Relaxed structures: AgCu7O4

One point defect at a time was put into AgCu7O4: Cu vacancy (site 3 of 4); Cu vacancy (site 4 of 4); Cu interstitial. The perfect cell has 24 atoms. Its lattice was held, and the atoms relaxed.

A neutral Cu vacancy (site 3 of 4) in AgCu7O4 (P2/m), 24-atom cell, relaxed in PBEsol (VASP):
{"group": "C2/m", "cell": {"a": 8.588, "b": 11.461, "c": 7.179, "beta": 116.89}, "sites": [["Ag", "4h", 0, 0.2509, 0.5], ["Cu", "2d", 0, 0.5, 0.5], ["Cu", "4e", 0.25, 0.25, 0], ["Cu", "4i", 0.2457, 0, 0.9979], ["Cu", "8j", 0.0924, 0.1216, 0.2309], ["Cu", "8j", 0.0948, 0.3709, 0.2257], ["O", "4i", 0.0331, 0.5, 0.7722], ["O", "4i", 0.0392, 0, 0.7604], ["O", "8j", 0.2351, 0.2457, 0.2483]]}

A neutral Cu vacancy (site 4 of 4) in AgCu7O4 (P2/m), 24-atom cell, relaxed in PBEsol (VASP):
{"group": "C2/m", "cell": {"a": 8.588, "b": 11.461, "c": 7.179, "beta": 116.89}, "sites": [["Ag", "4i", 0.2346, 0, 0.4857], ["Cu", "2b", 0, 0.5, 0], ["Cu", "4f", 0.25, 0.25, 0.5], ["Cu", "4g", 0, 0.2527, 0], ["Cu", "8j", 0.1375, 0.374, 0.7607], ["Cu", "8j", 0.1447, 0.1218, 0.7729], ["O", "4i", 0.0016, 0.5, 0.2584], ["O", "4i", 0.013, 0, 0.7749], ["O", "8j", 0.2223, 0.2507, 0.2286]]}

A neutral Cu interstitial in AgCu7O4 (P2/m), 24-atom cell, relaxed in PBEsol (VASP):
25
Lattice="-4.2788 5.7305 0.3616 -4.2788 -5.7305 0.3616 3.7745 0 6.1065" pbc="T T T"
Cu -2.196 -2.915 0.2
Cu -2.196 2.911 0.2
Cu -6.612 -0.002 0.628
O -2.948 -0.002 1.72
Cu -4.188 -1.386 1.838
Cu -4.188 1.383 1.838
Cu -4.346 -4.247 1.854
Cu -4.346 4.243 1.854
O -5.402 -2.761 2.045
O -5.402 2.758 2.045
O -7.515 -0.002 2.239
Cu -5.677 -0.002 3.233
Ag -2.452 -2.941 3.436
Cu -2.123 -0.002 3.383
Ag -2.452 2.938 3.436
Cu 0.555 -0.002 3.535
O 2.455 -0.002 4.516
O 0.505 -2.881 4.824
O 0.505 2.878 4.824
Cu -0.618 -4.323 4.979
Cu -0.618 4.32 4.979
Cu -0.643 -1.462 5.11
Cu -0.643 1.459 5.11
O -1.799 -0.002 5.22
Cu 1.606 -0.002 6.158
